Relaxed structures: Cu3NbS4

In Cu3NbS4, one Nb atom in 4 was replaced by Ti, Ta or Ir. All runs used one cell of 32 atoms, in which the atoms and the lattice relaxed.

Ti substituting for Nb in Cu3NbS4 (P-43m), 1 in 4, relaxed in PBEsol:
{"group": "I-43m", "cell": {"a": 10.833}, "sites": [["Cu", "12d", 0, 0.25, 0.5], ["Cu", "12e", 0, 0, 0.2487], ["Nb", "6b", 0, 0, 0.5], ["S", "8c", 0.1207, 0.1207, 0.1207], ["S", "24g", 0.1225, 0.1225, 0.6229], ["Ti", "2a", 0, 0, 0]]}

Ta substituting for Nb in Cu3NbS4 (P-43m), 1 in 4, relaxed in PBEsol:
{"group": "I-43m", "cell": {"a": 10.85}, "sites": [["Cu", "12d", 0, 0.25, 0.5], ["Cu", "12e", 0, 0, 0.2505], ["Nb", "6b", 0, 0, 0.5], ["S", "8c", 0.1226, 0.1226, 0.1226], ["S", "24g", 0.1226, 0.3773, 0.3773], ["Ta", "2a", 0, 0, 0]]}

Ir substituting for Nb in Cu3NbS4 (P-43m), 1 in 4, relaxed in PBEsol:
{"group": "I-43m", "cell": {"a": 10.856}, "sites": [["Cu", "12d", 0, 0.25, 0.5], ["Cu", "12e", 0, 0, 0.2523], ["Ir", "2a", 0, 0, 0], ["Nb", "6b", 0, 0, 0.5], ["S", "8c", 0.1196, 0.1196, 0.1196], ["S", "24g", 0.1221, 0.3769, 0.3769]]}
